Magnetic moments of Sr2SbCoO5 (Ima2)

The starting structure is that of Ba2InGaO5 (Ima2), with Ga replaced by Co, In replaced by Sb, and Ba replaced by Sr.

Method
VASP relaxed the atoms and the lattice in PBE+U, with PBE PAW potentials (O, Co, Sr_sv, Sb), a 520 eV cutoff, Gaussian smearing of 0.05 eV, U = 3.32 eV on Co d and 4×4×4 k-points along the computed cell's own vectors. r2SCAN was run once at that geometry, with no U, from the same starting spins. The spins are collinear and spin–orbit coupling is left out, so no moment has an orbital part. An atom's moment is the part within a sphere round it, so the atoms' moments needn't add up to the cell's. In a test, such moments on V to Ni lay typically 0.2 to 0.4 μB from measured ordered moments. In a test, a search of spin orders like the one below ended with antiparallel spins for three in four known antiferromagnets, and with parallel ones for seven in eight ferromagnets.

Computing times, on virtual CPUs of a shared server
Method | k-points | Work | Runs | Total CPU time
PBE+U (VASP) | 4×4×4 | 1 cell of 18 atoms, relaxed | 12 | 5.3 h
r2SCAN (VASP) | 4×4×4 | 1 cell of 18 atoms, fixed geometry | 1 | 49 min
A total includes any relaxation, mostly from another method's geometry, and further runs for band edges, spin states, other properties or references, whose cells and meshes can differ.

A machine-learned potential finds that the relaxed structure, once disturbed, distorts and gains about 12 meV per atom or more. The atoms moved far, or the cell changed much in shape, as it relaxed. So its bonds may not be those of the starting structure. In a metal, r2SCAN tends to overstate moments. The PBE+U formation energy is against the pure elements, each relaxed by the same method but with no U on Co. It includes the fitted corrections of Wang et al. (2021) that the Materials Project uses: −0.687 eV for each O and −1.638 eV for each Co. In a test on known compounds, such values lay typically 0.05 eV per atom from measured enthalpies, and over 0.18 in one case of ten. It doesn't show whether the crystal is stable against other compounds.

Structure
The crystal is orthorhombic (Ima2). Its 18-atom cell in POSCAR format:
Sr2SbCoO5
1.0
0 0 5.877
0 6.1136 0
-7.6998 3.0568 2.9385
O Co Sr Sb
10 2 4 2
Direct
0.7426 0.7605 0.9651
0.7077 0.2395 0.0349
0.2077 0.2256 0.0349
0.2426 0.7744 0.9651
0.3029 0.4387 0.2737
0.5766 0.5613 0.7263
0.0766 0.2124 0.7263
0.8029 0.7876 0.2737
0.0903 0.8941 0.5
0.5903 0.1059 0.5
0.262 0.1753 0.5
0.762 0.8247 0.5
0.8659 0.3993 0.2417
0.1076 0.6007 0.7583
0.6076 0.1409 0.7583
0.3659 0.8591 0.2417
0.4719 0.5 0
0.9719 0 0

Spin moments in μB, in the same order of atoms:
PBE+U: 0.00 0.00 0.00 0.00 0.03 −0.03 0.03 −0.03 −0.01 0.01 2.62 −2.62 0.00 0.00 0.00 0.00 0.00 0.00
r2SCAN: 0.00 0.00 0.00 0.00 0.05 −0.05 0.05 −0.05 −0.01 0.01 2.54 −2.54 0.00 0.00 0.00 0.00 0.00 0.00

Results
Property | Method and value
Net spin moment of the 18-atom cell | PBE+U gives 0.00 μB, r2SCAN gives 0.00 μB
Formation energy | PBE+U gives −2.309 eV/atom
Volume | PBE+U gives 15.37 Å³ per atom

In PBE+U the state given has antiparallel spins that cancel, and no gap or one of under 0.1 eV. Its spins started with sizes of 4 μB on Co. The crystal was first relaxed from a start with parallel spins, and one other pattern of signs was then tried at that geometry. That lay 36 meV per atom of Co below the first state, so it was relaxed in its turn and is the one given. The first had parallel spins, with a net moment of 5.75 μB for this cell. An order that wasn't tried may lie lower. The relaxation kept the symmetry of the atoms and their starting spins. Any distortions of under 0.02 Å were then averaged out.